Relaxed structures: YAl3O6

Biaxial strain was applied to YAl3O6 in the (001) plane. Positive strain is tensile. Indices refer to the conventional cell of the ordered crystal (C2/m). The atoms and the rest of the lattice relaxed, so that the only stress is the imposed one.

YAl3O6 (C2/m), -1.5% biaxial strain in the (001) plane, relaxed in PBE (VASP):
{"group": "C2/m", "cell": {"a": 10.621, "b": 3.236, "c": 6.974, "beta": 107.28}, "sites": [["Al", "2c", 0, 0, 0.5], ["Al", "4i", 0.221, 0.5, 0.6661], ["O", "4i", 0.0496, 0.5, 0.6904], ["O", "4i", 0.1452, 0, 0.1199], ["O", "4i", 0.1768, 0, 0.5366], ["Y", "2b", 0, 0.5, 0]]}

YAl3O6 (C2/m), -0.75% biaxial strain in the (001) plane, relaxed in PBE (VASP):
{"group": "C2/m", "cell": {"a": 10.701, "b": 3.261, "c": 6.954, "beta": 107.68}, "sites": [["Al", "2c", 0, 0, 0.5], ["Al", "4i", 0.221, 0.5, 0.6659], ["O", "4i", 0.0508, 0.5, 0.6907], ["O", "4i", 0.1441, 0, 0.1201], ["O", "4i", 0.1767, 0, 0.5371], ["Y", "2b", 0, 0.5, 0]]}

YAl3O6 (C2/m), +0.75% biaxial strain in the (001) plane, relaxed in PBE (VASP):
{"group": "C2/m", "cell": {"a": 10.863, "b": 3.31, "c": 6.914, "beta": 108.49}, "sites": [["Al", "2c", 0, 0, 0.5], ["Al", "4i", 0.2208, 0.5, 0.6657], ["O", "4i", 0.053, 0.5, 0.6914], ["O", "4i", 0.1421, 0, 0.1202], ["O", "4i", 0.1767, 0, 0.5385], ["Y", "2b", 0, 0.5, 0]]}

YAl3O6 (C2/m), +1.5% biaxial strain in the (001) plane, relaxed in PBE (VASP):
{"group": "C2/m", "cell": {"a": 10.944, "b": 3.335, "c": 6.896, "beta": 108.9}, "sites": [["Al", "2b", 0, 0.5, 0], ["Al", "4i", 0.2207, 0, 0.1657], ["O", "4i", 0.0541, 0, 0.1918], ["O", "4i", 0.1412, 0.5, 0.6203], ["O", "4i", 0.1768, 0.5, 0.0393], ["Y", "2c", 0, 0, 0.5]]}

YAl3O6 (C2/m), +1.5% biaxial strain in the (001) plane, other dimensions held, relaxed in PBE (VASP):
{"group": "C2/m", "cell": {"a": 10.944, "b": 3.335, "c": 6.944, "beta": 108.33}, "sites": [["Al", "2c", 0, 0, 0.5], ["Al", "4i", 0.2212, 0.5, 0.6654], ["O", "4i", 0.0539, 0.5, 0.6911], ["O", "4i", 0.1412, 0, 0.1225], ["O", "4i", 0.1769, 0, 0.5394], ["Y", "2b", 0, 0.5, 0]]}
